Trigonal Au3Ag4Cu2Sb3 from first principles

Au3Ag4Cu2Sb3 was built from Au3Ag4Cu2Sn3 (P3m1; itself made from Ag3Sn by substitution) by replacing Sn by Sb.

The geometry is from r2SCAN (our DFT code, 500 eV cutoff) under symmetry constraints. Values from the hybrid HSE06 (our DFT code) and PBEsol (our DFT code) follow a separate relaxation.

Computing times, on virtual CPUs of a shared Intel Xeon server
Method | k-points | One run
r2SCAN (our DFT code) | 11×11×1 | 2 min on 1 CPU
r2SCAN (GPAW) | 11×11×1 | not given
PBEsol (our DFT code) | 11×11×1 | 1.7 min on 1 CPU
HSE06 (our DFT code) | 10×10×1 | 2.2 min on 6 CPUs
One run is the wall time to compute the 12-atom cell from scratch, at fixed geometry with those k-points, plus any analysis of its bands, orbitals and charges, which differs between methods.

A machine-learned potential finds that this structure, once disturbed, distorts and gains at least 71 meV per atom. HSE06 tends to make a metal's bands too wide and its moments too large, so a GGA is often nearer to measurement. The density of states is a broadened average over interpolated bands, and can be 20% or more from the value at the Fermi level itself.

{"space_group": "P3m1 (No. 156)", "abc_angstrom": [3.171, 3.171, 26.427], "angles": [90, 90, 120], "sites": [["Cu", "1a", 0, 0, 0.4297], ["Cu", "1a", 0, 0, 0.5716], ["Ag", "1b", 0.3333, 0.6667, 0.1754], ["Ag", "1a", 0, 0, 0.093], ["Ag", "1a", 0, 0, 0.2579], ["Ag", "1a", 0, 0, 0.7427], ["Sb", "1b", 0.3333, 0.6667, 0.9965], ["Sb", "1b", 0.3333, 0.6667, 0.3542], ["Sb", "1b", 0.3333, 0.6667, 0.6471], ["Au", "1b", 0.3333, 0.6667, 0.5006], ["Au", "1b", 0.3333, 0.6667, 0.8244], ["Au", "1a", 0, 0, 0.9069]]}

Property | Method and value
Formation energy (eV/atom) | r2SCAN gives 0.191, HSE06 gives 0.144, PBEsol gives 0.164
Volume per atom (Å³) | r2SCAN gives 19.18, HSE06 gives 19.31, PBEsol gives 18.44
Density of states within 0.4 eV of E_F (states/eV per atom) | r2SCAN gives 0.30, HSE06 gives 0.28, PBEsol gives 0.32

It has no band gap in r2SCAN. It has none in HSE06 either.

In r2SCAN it is unstable against its elements.